Computed properties of HgBe3S3Se (P3m1)

This crystal was modelled from HgZn3S3Se (P3m1; itself made from ZnS by substitution) by replacing Zn by Be.

How was it computed?
The geometry is from PBE (our DFT code, 420 eV cutoff) under symmetry constraints. Single-point runs followed with the hybrid HSE06 (VASP) and SCAN (GPAW). Values from the machine-learned potential PET-OMat-S+D3(BJ) follow a separate relaxation.

Computing times, on virtual CPUs of a shared Intel Xeon (Granite Rapids) server
Method | k-points | One run
PBE (our DFT code) | 8×8×2 | 26 s on 1 CPU
SCAN (GPAW) | 8×8×2 | not given
HSE06 (VASP) | 5×5×1 | not given
PET-OMat-S+D3(BJ) | n/a | under 1 s on 1 CPU
One run is the wall time to compute the 8-atom cell from scratch, at fixed geometry with those k-points, plus any analysis of its bands, orbitals and charges, which differs between methods.

Spin-orbit coupling is left out of the properties listed below, though the crystal holds Hg. The formation energy's elemental references include the S8 molecule.

Where are the atoms?
The crystal is trigonal (P3m1). Its primitive cell in POSCAR format:
HgBe3S3Se
1.0
3.6458 0 0
-1.8229 3.1573 0
0 0 12.3723
S Be Se Hg
3 3 1 1
Direct
0.6667 0.3333 0.8986
0 0 0.6773
0 0 0.213
0.6667 0.3333 0.7309
0.3333 0.6667 0.2646
0 0 0.509
0.3333 0.6667 0.4452
0 0 0.0115

Hg has 4 S at 2.49 to 2.53 Å.

What does the calculation predict?
Band gap (eV): PBE gives 1.22, HSE06 gives 2.18, SCAN gives 1.50
Formation energy (eV/atom): PBE gives −0.664, PET-OMat-S+D3(BJ) gives −0.719
Volume per atom (Å³): PBE gives 17.80, PET-OMat-S+D3(BJ) gives 17.13
Bulk modulus (GPa): PBE gives 73, PET-OMat-S+D3(BJ) gives 79
Harmonic-mean electron mass (m_e): PBE gives 0.296
Harmonic-mean hole mass (m_e): PBE gives 0.68

In PBE the gap is direct; the valence edge is mainly S p; the conduction edge is mainly Hg s and S p.

What is known of its stability?
At 0 K, PBE finds no imaginary vibration at the zone centre, though PET-OMat-S+D3(BJ) finds a vibration that is very soft or unstable.